Crystal record: Ni3AgCu2Sb2 (R3m)

This crystal was built from Ni3AgCu2Sn2 (R3m; itself made from Cu3Sn by substitution) by replacing Sn by Sb.

Method
r2SCAN: meta-GGA DFT (our DFT code), gave the structure
HSE06: hybrid DFT (our DFT code), at the r2SCAN geometry
PBEsol: plane-wave DFT (our DFT code), relaxed for itself

Computing times, on virtual CPUs of a shared AMD EPYC server
Method | k-points | One run
r2SCAN (our DFT code) | 11×11×11 | 3.4 min on 1 CPU
r2SCAN (GPAW) | 11×11×11 | not given
PBEsol (our DFT code) | 11×11×11 | 2 min on 1 CPU
r2SCAN+rVV10 (our DFT code) | 11×11×11 | 82 s on 2 CPUs
HSE06 (our DFT code) | 9×9×9 | 78 s on 16 CPUs
One run is the wall time to compute the 8-atom cell from scratch, at fixed geometry with those k-points, plus any analysis of its bands, orbitals and charges, which differs between methods.

A machine-learned potential finds that this structure, once disturbed, distorts and gains at least 37 meV per atom. The properties listed below are for a state with no moment on Ni. HSE06 tends to make a metal's bands too wide and its moments too large, so a GGA is often nearer to measurement. The density of states is a broadened average over interpolated bands, and can be 20% or more from the value at the Fermi level itself.

Properties
Property | Method and value
Formation energy (eV/atom) | r2SCAN gives 0.109, PBEsol gives 0.049
Volume per atom (Å³) | r2SCAN gives 14.42, PBEsol gives 14.10
Density of states at E_F (states/eV per atom) | r2SCAN gives 0.51, HSE06 gives 0.37, PBEsol gives 0.52

It has no band gap in r2SCAN. It has none in HSE06 either.

Stability
At 0 K, the machine-learned potential MACE-MPA-0 finds it unstable against strain. In r2SCAN it is unstable against its elements.

Structure
The crystal is trigonal (R3m). Its primitive cell in JSON:
{"lattice_angstrom": [[-4.2675, 0.0, 0.0], [2.1337, -3.6957, 0.0], [2.1337, 1.2319, 7.315]], "species": ["Ni", "Ni", "Ni", "Cu", "Cu", "Ag", "Sb", "Sb"], "fractional": [[0.2799, 0.1399, 0.4198], [0.5097, 0.2548, 0.7645], [0.7493, 0.8746, 0.6239], [0.7418, 0.3709, 0.1127], [0.2354, 0.6177, 0.8531], [0.5001, 0.7501, 0.2502], [0.9827, 0.9914, 0.9741], [0.0011, 0.5006, 0.5017]]}